NaInS2 (Pna21)

NaInS2 was modelled from LiInS2 (Pna21) by replacing Li by Na.

We optimised the atoms and lattice with plane-wave PBE in our DFT code, keeping the symmetry. We then ran the hybrid HSE06@PBE (GPAW) on the result. For comparison we relaxed it with the machine-learned potential SevenNet-l3i5+D3(BJ).

The formation energy's elemental references include the S8 molecule.

Property | Method and value
Band gap (eV) | PBE gives 2.04, HSE06@PBE gives 2.96
Formation energy (eV/atom) | PBE gives −0.885, SevenNet-l3i5+D3(BJ) gives −0.952
Volume per atom (Å³) | PBE gives 27.83, SevenNet-l3i5+D3(BJ) gives 26.39
Mean static permittivity | PBE gives 7.6
Bulk modulus (GPa) | PBE gives 32, SevenNet-l3i5+D3(BJ) gives 33
Harmonic-mean electron mass (m_e) | PBE gives 0.303

In PBE the gap is direct; the valence edge is mainly S p; the conduction edge is mainly In s, S s and S p. r2SCAN+D4 in our DFT code has no result, as its dispersion term jumps near this geometry.

A sample of this composition has been made, with a cell that fits R-3m (quoted by Hossain et al., 2020).

At 0 K, PBE finds no imaginary vibration at the zone centre.

data_NaInS2
_symmetry_space_group_name_H-M 'Pna21'
_symmetry_Int_Tables_number 33
_cell_length_a 7.196
_cell_length_b 9.024
_cell_length_c 6.858
_cell_angle_alpha 90
_cell_angle_beta 90
_cell_angle_gamma 90
loop_
_atom_site_label
_atom_site_fract_x
_atom_site_fract_y
_atom_site_fract_z
Na1 0.0818 0.3798 0.5739
S1 0.0989 0.3556 0.1681
S2 0.054 0.8907 0.2009
In1 0.432 0.3735 0.0644

Na has 4 S at 2.76 to 2.79 Å; In has 4 S at 2.48 to 2.50 Å.

Computing times, on virtual CPUs of a shared Intel Xeon (Granite Rapids) server
Method | k-points | One run
PBE (our DFT code) | 4×3×4 | 3.7 min on 1 CPU
HSE06@PBE (GPAW) | 2×2×2 | not given
SevenNet-l3i5+D3(BJ) | n/a | under 1 s on 1 CPU
One run is the wall time to compute the 16-atom cell from scratch, at fixed geometry with those k-points, plus any analysis of its bands, orbitals and charges, which differs between methods.